Relaxed structures: SrWO4

The amount of Hf in SrWO4 was varied, by putting it in place of one W atom in cells of 48 and 24 atoms. In each cell the atoms and the lattice relaxed.

Hf substituting for W in SrWO4 (I41/a), 12.5% Hf, spin-polarized, relaxed in r2SCAN:
{"group": "I-4", "cell": {"a": 7.712, "c": 23.812}, "sites": [["Hf", "2a", 0, 0, 0], ["O", "8g", 0.0445, 0.688, 0.2914], ["O", "8g", 0.0463, 0.1873, 0.5415], ["O", "8g", 0.0472, 0.6877, 0.7913], ["O", "8g", 0.0475, 0.2092, 0.0442], ["O", "8g", 0.0584, 0.2863, 0.9172], ["O", "8g", 0.0608, 0.7962, 0.1678], ["O", "8g", 0.0646, 0.7923, 0.6657], ["O", "8g", 0.0656, 0.2964, 0.4163], ["Sr", "4e", 0, 0, 0.2508], ["Sr", "4f", 0, 0.5, 0.5003], ["Sr", "8g", 0.2461, 0.7493, 0.3746], ["W", "2b", 0, 0, 0.5], ["W", "2c", 0, 0.5, 0.25], ["W", "2d", 0, 0.5, 0.75], ["W", "8g", 0.2461, 0.7536, 0.1251]]}

Hf substituting for W in SrWO4 (I41/a), 12.5% Hf, spin-polarized, relaxed in PBEsol:
{"group": "I-4", "cell": {"a": 7.671, "c": 23.579}, "sites": [["Hf", "2a", 0, 0, 0], ["O", "8g", 0.0403, 0.21, 0.0456], ["O", "8g", 0.0442, 0.6895, 0.2919], ["O", "8g", 0.0456, 0.189, 0.542], ["O", "8g", 0.0468, 0.6894, 0.7917], ["O", "8g", 0.0563, 0.2867, 0.918], ["O", "8g", 0.0596, 0.7954, 0.1682], ["O", "8g", 0.0625, 0.2938, 0.4169], ["O", "8g", 0.0642, 0.7907, 0.6658], ["Sr", "4e", 0, 0, 0.2511], ["Sr", "4f", 0, 0.5, 0.0003], ["Sr", "8g", 0.2473, 0.7482, 0.375], ["W", "2b", 0, 0, 0.5], ["W", "2c", 0, 0.5, 0.25], ["W", "2d", 0, 0.5, 0.75], ["W", "8g", 0.2455, 0.7538, 0.1245]]}

Hf substituting for W in SrWO4 (I41/a), 25% Hf, spin-polarized, relaxed in r2SCAN (doubtful: the cells may differ in a second way, such as a distortion that only some of them made, so their differences needn't come from the stated change):
24
Lattice="2.8841 2.696 -5.8396 -2.8841 -2.696 -5.8396 -5.5494 5.1734 0" pbc="T T T"
W -2.639 2.482 -11.467
O -1.472 1.074 -10.055
O -4.047 4.347 -9.677
Sr -5.604 2.532 -8.663
O -1.988 -1.297 -7.811
O -3.671 1.188 -7.811
O -1.964 3.994 -7.793
O -3.476 6.462 -7.793
O -0.884 1.134 -6.876
O -4.8 4.091 -6.624
Sr -8.381 2.434 -5.835
Sr -2.827 2.631 -5.835
W -0.135 0.104 -5.628
O -1.322 -0.993 -4.836
O -4.337 0.884 -4.836
O -1.09 4.271 -4.705
O -4.35 6.185 -4.705
O -1.302 1.512 -4.215
O -4.277 3.414 -3.837
Hf 0.055 2.641 -3.39
W -5.604 2.532 -2.988
Sr -2.829 -0.055 -2.95
O -1.89 1.453 -1.036
O -3.524 3.669 -0.784

Hf substituting for W in SrWO4 (I41/a), 25% Hf, spin-polarized, relaxed in PBEsol (doubtful: this method may have relaxed the cell to another structure than the given one):
24
Lattice="2.7253 2.7244 -5.8367 -2.7253 -2.7244 -5.8367 -5.4452 5.4436 0" pbc="T T T"
O -1.4 0.957 -9.871
O -3.995 4.652 -9.711
Sr -5.447 2.72 -8.741
W -2.721 5.445 -8.733
O -1.781 -1.355 -7.707
O -3.667 1.352 -7.707
O -1.936 4.171 -7.749
O -3.507 6.719 -7.749
O -0.893 1.226 -6.89
O -4.657 4.243 -6.784
W -5.382 -0.04 -5.822
W -0.066 0.038 -5.822
Sr -8.14 2.728 -5.832
Sr -2.753 2.713 -5.832
O -1.266 -0.835 -4.828
O -4.182 0.832 -4.828
O -1.193 4.586 -4.839
O -4.25 6.303 -4.839
O -1.323 1.765 -4.034
O -4.173 3.514 -3.875
Sr -2.724 -0.001 -2.939
Hf 0.001 2.723 -2.948
O -1.829 1.496 -1.053
O -3.511 3.922 -0.947
